Relaxed structures: Al4Nb3C6

In Al4Nb3C6, every Al atom was replaced by Ru or Hf. Each began in the structure of Al4Nb3C6, and the atoms and the lattice relaxed within its symmetry.

Al4Nb3C6 (R-3m), relaxed in SOGGA11 (VASP):
{"group": "R-3m", "cell": {"a": 3.254, "c": 48.052}, "sites": [["Al", "6c", 0, 0, 0.1469], ["Al", "6c", 0, 0, 0.2334], ["C", "6c", 0, 0, 0.0802], ["C", "6c", 0, 0, 0.1933], ["C", "6c", 0, 0, 0.3067], ["Nb", "3a", 0, 0, 0], ["Nb", "6c", 0, 0, 0.3849]]}

Ru4Nb3C6 (R-3m), relaxed in PBEsol (VASP):
{"group": "R-3m", "cell": {"a": 3.204, "c": 49.337}, "sites": [["C", "6c", 0, 0, 0.079], ["C", "6c", 0, 0, 0.1968], ["C", "6c", 0, 0, 0.3072], ["Nb", "3a", 0, 0, 0], ["Nb", "6c", 0, 0, 0.3846], ["Ru", "6c", 0, 0, 0.1457], ["Ru", "6c", 0, 0, 0.2375]]}

Ru4Nb3C6 (R-3m), relaxed in SOGGA11 (VASP):
{"group": "R-3m", "cell": {"a": 3.209, "c": 49.865}, "sites": [["C", "6c", 0, 0, 0.0789], ["C", "6c", 0, 0, 0.1971], ["C", "6c", 0, 0, 0.3072], ["Nb", "3a", 0, 0, 0], ["Nb", "6c", 0, 0, 0.3846], ["Ru", "6c", 0, 0, 0.1454], ["Ru", "6c", 0, 0, 0.2375]]}

Hf4Nb3C6 (R-3m), unstable to distortion according to a learned potential, relaxed in PBEsol (VASP):
{"group": "R-3m", "cell": {"a": 3.259, "c": 56.886}, "sites": [["C", "6c", 0, 0, 0.0669], ["C", "6c", 0, 0, 0.2084], ["C", "6c", 0, 0, 0.3116], ["Hf", "6c", 0, 0, 0.1406], ["Hf", "6c", 0, 0, 0.2456], ["Nb", "3a", 0, 0, 0], ["Nb", "6c", 0, 0, 0.3775]]}

Hf4Nb3C6 (R-3m), unstable to distortion according to a learned potential, relaxed in SOGGA11 (VASP):
{"group": "R-3m", "cell": {"a": 3.309, "c": 57.613}, "sites": [["C", "6c", 0, 0, 0.0664], ["C", "6c", 0, 0, 0.2092], ["C", "6c", 0, 0, 0.3117], ["Hf", "6c", 0, 0, 0.1395], ["Hf", "6c", 0, 0, 0.2465], ["Nb", "3a", 0, 0, 0], ["Nb", "6c", 0, 0, 0.377]]}

Hf4Nb3C6 (R-3m), held on the lattice of Al4Nb3C6, relaxed in r2SCAN (VASP):
{"group": "R-3m", "cell": {"a": 3.257, "c": 47.779}, "sites": [["C", "6c", 0, 0, 0.1902], ["C", "6c", 0, 0, 0.3011], ["C", "6c", 0, 0, 0.428], ["Hf", "6c", 0, 0, 0.2592], ["Hf", "6c", 0, 0, 0.354], ["Nb", "3b", 0, 0, 0.5], ["Nb", "6c", 0, 0, 0.12]]}

Hf4Nb3C6 (R-3m), held on the lattice of Al4Nb3C6, relaxed in PBEsol (VASP):
{"group": "R-3m", "cell": {"a": 3.247, "c": 47.603}, "sites": [["C", "6c", 0, 0, 0.0716], ["C", "6c", 0, 0, 0.1989], ["C", "6c", 0, 0, 0.3098], ["Hf", "6c", 0, 0, 0.146], ["Hf", "6c", 0, 0, 0.2409], ["Nb", "3a", 0, 0, 0], ["Nb", "6c", 0, 0, 0.3797]]}

Hf4Nb3C6 (R-3m), held on the lattice of Al4Nb3C6, relaxed in SOGGA11 (VASP):
{"group": "R-3m", "cell": {"a": 3.254, "c": 48.052}, "sites": [["C", "6c", 0, 0, 0.19], ["C", "6c", 0, 0, 0.3008], ["C", "6c", 0, 0, 0.4289], ["Hf", "6c", 0, 0, 0.2589], ["Hf", "6c", 0, 0, 0.3542], ["Nb", "3b", 0, 0, 0.5], ["Nb", "6c", 0, 0, 0.1205]]}
